Crystal record: TbTiFe11C (Imm2)

The starting structure is Materials Project mp-1217503.

Method
VASP relaxed the atoms and the lattice in PBE, with PBE PAW potentials (C, Ti_pv, Fe_pv, Tb_3), a 520 eV cutoff, Gaussian smearing of 0.1 eV and 6×6×6 k-points along the computed cell's own vectors. The spins are collinear and spin–orbit coupling is left out, so no moment has an orbital part. An atom's moment is the part within a sphere round it, so the atoms' moments needn't add up to the cell's. In a test, such moments on V to Ni lay typically 0.2 to 0.4 μB from measured ordered moments. In a test, a search of spin orders like the one below ended with antiparallel spins for three in four known antiferromagnets, and with parallel ones for seven in eight ferromagnets.

Computing times, on virtual CPUs of a shared Intel Xeon server
Method | k-points | Work | Runs | Total CPU time
PBE (VASP) | 6×6×6 | 1 cell of 14 atoms, relaxed | 5 | 60 h
A total includes any relaxation, mostly from another method's geometry, and further runs for band edges, spin states, other properties or references, whose cells and meshes can differ.

The 4f electrons of Tb are frozen in the core, as in Tb³⁺, so no computed moment includes theirs. By Hund's rules the free ion has 9 μB, from spin and orbit together, and a crystal's field can lower that. The PBE formation energy is against the pure elements, each relaxed by the same method, and has no fitted corrections. In a test on known compounds, such values lay typically 0.05 eV per atom from measured enthalpies, and over 0.18 in one case of ten. It doesn't show whether the crystal is stable against other compounds.

Structure
The crystal is orthorhombic, Imm2 (No. 44), with a = 4.836 Å, b = 8.535 Å, c = 8.475 Å. These and the sites are of the conventional cell, and the computed one has 14 atoms.

Element | Site | Position | Spin moment in PBE, without the 4f electrons of Tb (μB)
C | 2b | 0, 1/2, 0.4983 | −0.13
Ti | 2a | 0, 0, 0.3671 | −0.85
Fe | 2b | 0, 1/2, 0.2750 | 1.81
Fe | 2b | 1/2, 0, 0.2226 | 1.76
Fe | 4d | 0, 0.2799, 0.5023 | 1.79
Fe | 8e | 0.2504, 0.2514, 0.2492 | 2.24
Fe | 2a | 0, 0, 0.6434 | 2.25
Fe | 4d | 0, 0.3588, 0.0001 | 2.56
Tb | 2a | 0, 0, 0.9923 | −0.37

Results
Net spin moment of the 14-atom cell, without the 4f electrons of Tb: PBE gives 21.51 μB
Formation energy: PBE gives −0.091 eV/atom
Volume: PBE gives 12.49 Å³ per atom

In PBE the state given has antiparallel spins that don't cancel, and no gap or one of under 0.1 eV. Its spins started with sizes of 3 μB on Fe. The crystal was first relaxed from a start with parallel spins, and two other patterns of signs were then tried at that geometry. The first state is the one given. The nearest other had antiparallel spins that cancel, and lay 123 meV per atom of Fe above it. An order that wasn't tried may lie lower. The relaxation kept the symmetry of the atoms and their starting spins. Any distortions of under 0.02 Å were then averaged out.